Relaxed structures: Si2CGe

In Si2CGe, every Si atom was replaced by Sn or Pb. Each began in the structure of Si2CGe, and the atoms and the lattice relaxed within its symmetry.

Pb2CGe (P-4m2), relaxed in PBE (GPAW) (doubtful):
{"group": "P-4m2", "cell": {"a": 4.059, "c": 6.272}, "sites": [["C", "1a", 0, 0, 0], ["Ge", "1c", 0.5, 0.5, 0.5], ["Pb", "2g", 0, 0.5, 0.2052]]}
